Hexagonal KSnAs from first principles

KSnAs was modelled from KZnAs (P63/mmc) by replacing Zn by Sn.

PBEsol: plane-wave DFT (VASP), gave the structure
SevenNet-l3i5: machine-learned potential, relaxed for itself

Computing times, on virtual CPUs of a shared server
Method | k-points | One run
PBEsol (VASP) | 10×10×4 | 2.8 min on 1 CPU
r2SCAN (VASP) | 10×10×4 | 13 min on 1 CPU
HSEsol (VASP) | 5×5×2 | 7.8 min on 2 CPUs
SevenNet-l3i5 | n/a | under 1 s on 1 CPU
One run is the wall time to compute the 6-atom cell from scratch, at fixed geometry with those k-points, plus any analysis of its bands, orbitals and charges, which differs between methods.

A machine-learned potential finds that this structure, once disturbed, distorts and gains at least 85 meV per atom. The density of states is a broadened average over interpolated bands, and can be 20% or more from the value at the Fermi level itself.

The crystal is hexagonal (P63/mmc). Its primitive cell in extended XYZ format, in Å:
6
Lattice="0 4.1214 2.3795 0 -4.1214 2.3795 10.008 0 0" pbc="T T T"
K 0 0 0
K 5.004 0 0
Sn 7.506 -1.374 2.379
Sn 2.502 1.374 2.379
As 2.502 -1.374 2.379
As 7.506 1.374 2.379

At 0 K, SevenNet-l3i5 finds it unstable against strain.

Property | PBEsol | SevenNet-l3i5
Formation energy (eV/atom) | −0.176 | −0.196
Volume per atom (Å³) | 32.72 | 35.85
Density of states at E_F (states/eV per atom) | 0.52 | n/a

It has no band gap in PBEsol, and the states at the Fermi level are mainly Sn p and As p. With 13×13×5 k-points in place of 10×10×4, PBEsol gives a density of states at E_F of 0.57 states/eV per atom.